Relaxed structures: Ga2Al3AsSb4

In Ga2Al3AsSb4, one Sb atom in 12 (site 2 of 4) was replaced by Si, P or Te. All runs used one cell of 30 atoms, in which the atoms and the lattice relaxed.

Ga2Al3AsSb4 (P1), relaxed in r2SCAN:
30
Lattice="-1.6474 4.2924 5.8283 1.6466 8.5784 -5.8238 -11.146 -2.1445 -0.0087" pbc="T T T"
Al -9.361 6.434 -5.744
Sb -0.766 8.579 -4.925
Al -5.532 6.433 -4.663
As -7.845 6.435 -3.789
Ga -1.253 6.434 -3.464
Sb -3.77 6.435 -2.644
Ga -8.227 4.29 -2.477
Ga -8.227 8.58 -2.475
Sb -10.676 0.001 -1.458
Sb -10.677 4.292 -1.456
Sb -10.677 8.582 -1.455
Al -4.131 4.289 -1.133
Al -4.131 8.579 -1.131
Sb -6.671 0 -0.325
Sb -6.671 4.291 -0.324
Sb -6.672 8.581 -0.322
Al -11.008 2.146 0.081
Al -11.008 6.436 0.083
Sb -2.413 4.291 0.9
Sb -2.413 8.582 0.902
Al -7.179 2.145 1.162
Al -7.179 6.436 1.164
As -9.492 2.147 2.036
As -9.492 6.437 2.038
Ga -2.9 2.146 2.362
Ga -2.9 6.436 2.363
Sb -5.417 2.147 3.181
Sb -5.417 6.437 3.183
Ga -9.874 4.292 3.35
Al -5.778 4.291 4.694

Ga2Al3AsSb4 (P1), relaxed in PBEsol:
30
Lattice="-1.6424 4.2789 5.8114 1.6417 8.5489 -5.8051 -11.1117 -2.1374 -0.0088" pbc="T T T"
Al -9.329 6.412 -5.726
Sb -0.76 8.55 -4.908
Al -5.516 6.411 -4.649
As -7.822 6.413 -3.769
Ga -1.251 6.412 -3.453
Sb -3.758 6.413 -2.637
Ga -8.203 4.275 -2.47
Ga -8.203 8.551 -2.468
Sb -10.644 4.277 -1.454
Sb -10.644 8.553 -1.452
Al -4.117 4.274 -1.126
Al -4.117 8.55 -1.124
Sb -6.653 0 -0.326
Sb -6.653 4.276 -0.324
Sb -6.653 8.552 -0.322
Al -10.971 2.139 0.081
Al -10.971 6.415 0.083
Sb -2.402 4.277 0.9
Sb -2.402 8.553 0.902
Al -7.158 2.138 1.158
Al -7.158 6.414 1.16
As -9.464 2.14 2.038
As -9.464 6.416 2.04
Ga -2.893 2.139 2.355
Ga -2.893 6.415 2.357
Sb -5.4 2.14 3.17
Sb -5.4 6.416 3.172
Ga -9.845 4.278 3.339
Sb -12.286 4.28 4.356
Al -5.759 4.277 4.683

Si substituting for Sb (site 2 of 4) in Ga2Al3AsSb4 (P1), 1 in 12, relaxed in r2SCAN:
30
Lattice="-1.6343 4.2438 5.804 1.6497 8.5015 -5.81 -11.1022 -2.1375 -0.0085" pbc="T T T"
Al -9.295 6.362 -5.705
Sb -0.753 8.495 -4.928
Al -5.478 6.21 -4.749
As -7.768 6.372 -3.775
Ga -1.265 6.372 -3.434
Sb -3.786 6.39 -2.662
Ga -8.173 4.248 -2.488
Ga -8.026 8.476 -2.317
Sb -10.626 4.235 -1.457
Sb -10.571 8.484 -1.469
Al -4.114 4.251 -1.14
Al -4.3 8.486 -1.074
Sb -6.648 -0.037 -0.315
Sb -6.643 4.265 -0.325
Si -6.64 8.482 -0.341
Al -10.95 2.103 0.108
Al -10.978 6.376 0.087
Sb -2.402 4.243 0.893
Sb -2.443 8.496 0.855
Al -7.127 6.516 1.041
Al -7.143 2.12 1.164
As -9.425 6.371 2.002
As -9.438 2.089 2.056
Ga -2.878 2.114 2.384
Ga -2.89 6.381 2.365
Sb -5.411 6.374 3.12
Sb -5.395 2.082 3.183
Ga -9.795 4.243 3.32
Sb -12.249 4.233 4.34
Al -5.762 4.248 4.661

Si substituting for Sb (site 2 of 4) in Ga2Al3AsSb4 (P1), 1 in 12, relaxed in PBEsol:
30
Lattice="-1.6294 4.2278 5.7882 1.6454 8.4681 -5.793 -11.0691 -2.1298 -0.0083" pbc="T T T"
Al -9.263 6.335 -5.689
Sb -0.747 8.462 -4.913
Al -5.464 6.182 -4.734
As -7.744 6.351 -3.755
Ga -1.262 6.346 -3.424
Sb -3.775 6.37 -2.658
Ga -8.148 4.231 -2.481
Ga -8.001 8.443 -2.314
Sb -10.592 4.219 -1.455
Sb -10.534 8.451 -1.47
Al -4.1 4.235 -1.137
Al -4.288 8.45 -1.065
Sb -6.631 -0.039 -0.311
Sb -6.623 4.25 -0.324
Si -6.623 8.45 -0.342
Al -10.915 2.095 0.108
Al -10.942 6.352 0.088
Sb -2.393 4.227 0.891
Sb -2.432 8.463 0.852
Al -7.108 6.491 1.036
Al -7.122 2.113 1.163
As -9.396 6.344 2.005
As -9.412 2.078 2.059
Ga -2.87 2.105 2.378
Ga -2.884 6.357 2.359
Sb -5.399 6.349 3.107
Sb -5.377 2.07 3.175
Ga -9.766 4.225 3.312
Sb -12.212 4.216 4.325
Al -5.745 4.231 4.65

P substituting for Sb (site 2 of 4) in Ga2Al3AsSb4 (P1), 1 in 12, relaxed in r2SCAN:
30
Lattice="-1.6316 4.2574 5.7775 1.6304 8.5109 -5.7749 -11.0605 -2.127 -0.0145" pbc="T T T"
Al -9.259 6.405 -5.676
Sb -0.752 8.517 -4.896
Al -5.447 6.212 -4.748
As -7.716 6.375 -3.748
Ga -1.278 6.392 -3.421
Sb -3.802 6.391 -2.64
Ga -8.166 4.253 -2.47
Ga -8.037 8.494 -2.33
Sb -10.606 4.245 -1.438
Sb -10.534 8.516 -1.421
Al -4.098 4.254 -1.128
Al -4.339 8.494 -1.084
Sb -6.613 -0.035 -0.315
Sb -6.625 4.293 -0.325
P -6.64 8.508 -0.333
Al -10.911 2.107 0.116
Al -10.983 6.388 0.072
Sb -2.401 4.246 0.91
Sb -2.492 8.518 0.859
Al -7.101 6.548 1.016
Al -7.098 2.133 1.162
As -9.4 6.419 1.965
As -9.382 2.106 2.065
Ga -2.883 6.394 2.349
Ga -2.854 2.11 2.378
Sb -5.404 6.411 3.097
Sb -5.38 2.096 3.194
Ga -9.748 4.283 3.297
Sb -12.198 4.271 4.314
Al -5.735 4.277 4.625

P substituting for Sb (site 2 of 4) in Ga2Al3AsSb4 (P1), 1 in 12, relaxed in PBEsol:
30
Lattice="-1.6269 4.2444 5.7609 1.6259 8.4829 -5.7568 -11.0273 -2.1203 -0.0143" pbc="T T T"
Al -9.225 6.387 -5.658
Sb -0.745 8.49 -4.88
Al -5.432 6.187 -4.736
As -7.692 6.356 -3.728
Ga -1.276 6.372 -3.411
Sb -3.792 6.371 -2.635
Ga -8.144 4.238 -2.464
Ga -8.01 8.465 -2.323
Sb -10.575 4.23 -1.434
Sb -10.498 8.49 -1.416
Al -4.083 4.239 -1.123
Al -4.33 8.464 -1.078
Sb -6.596 -0.036 -0.311
Sb -6.607 4.279 -0.325
P -6.624 8.48 -0.335
Al -10.874 2.099 0.119
Al -10.954 6.367 0.072
Sb -2.391 4.232 0.911
Sb -2.488 8.49 0.856
Al -7.084 6.529 1.008
Al -7.074 2.128 1.16
As -9.375 6.398 1.963
As -9.353 2.099 2.068
Ga -2.877 6.374 2.344
Ga -2.844 2.102 2.374
Sb -5.393 6.39 3.083
Sb -5.36 2.088 3.187
Ga -9.716 4.271 3.286
Sb -12.159 4.26 4.298
Al -5.718 4.265 4.614

Te substituting for Sb (site 2 of 4) in Ga2Al3AsSb4 (P1), 1 in 12, relaxed in r2SCAN:
30
Lattice="-1.6407 4.3598 5.8175 1.6381 8.7051 -5.8077 -11.1069 -2.1752 -0.0125" pbc="T T T"
Al -9.316 6.532 -5.748
Sb -0.758 8.712 -4.902
Al -5.521 6.585 -4.624
As -7.821 6.473 -3.772
Ga -1.234 6.542 -3.455
Ga -8.269 8.708 -2.654
Sb -3.761 6.516 -2.619
Ga -8.197 4.331 -2.51
Sb -10.629 0.011 -1.437
Sb -10.639 4.354 -1.439
Sb -10.643 8.706 -1.424
Al -4.057 8.713 -1.15
Al -4.115 4.351 -1.107
Sb -6.661 0.007 -0.332
Sb -6.657 4.36 -0.323
Te -6.657 8.709 -0.311
Al -10.962 2.185 0.079
Al -10.971 6.527 0.071
Sb -2.402 4.355 0.926
Sb -2.414 8.708 0.934
Al -7.16 2.183 1.152
Al -7.164 6.478 1.206
As -9.458 2.221 2.046
As -9.473 6.549 2.04
Ga -2.878 2.172 2.36
Ga -2.878 6.523 2.374
Sb -5.409 2.194 3.185
Sb -5.398 6.546 3.203
Ga -9.835 4.377 3.288
Al -5.758 4.362 4.693

Te substituting for Sb (site 2 of 4) in Ga2Al3AsSb4 (P1), 1 in 12, relaxed in PBEsol:
30
Lattice="-1.6401 4.3248 5.8136 1.639 8.6233 -5.7944 -11.1253 -2.1571 -0.0194" pbc="T T T"
Al -9.335 6.472 -5.736
Sb -0.754 8.63 -4.896
Al -5.531 6.524 -4.617
As -7.834 6.423 -3.768
Ga -1.241 6.48 -3.442
Sb -3.767 6.453 -2.622
Ga -8.284 8.625 -2.618
Ga -8.219 4.294 -2.492
Sb -10.643 0.008 -1.453
Sb -10.656 4.309 -1.443
Sb -10.659 8.627 -1.425
Al -4.12 4.309 -1.096
Al -4.062 8.634 -1.141
Sb -6.664 0.008 -0.349
Sb -6.666 4.323 -0.332
Te -6.667 8.634 -0.322
Al -10.984 2.155 0.08
Al -10.991 6.463 0.078
Sb -2.399 4.312 0.924
Sb -2.411 8.633 0.934
Al -7.173 2.16 1.147
Al -7.178 6.425 1.208
As -9.471 2.192 2.037
As -9.49 6.494 2.04
Ga -2.889 2.149 2.365
Ga -2.884 6.464 2.373
Sb -5.421 2.18 3.168
Sb -5.401 6.494 3.19
Ga -9.851 4.335 3.295
Al -5.759 4.328 4.691
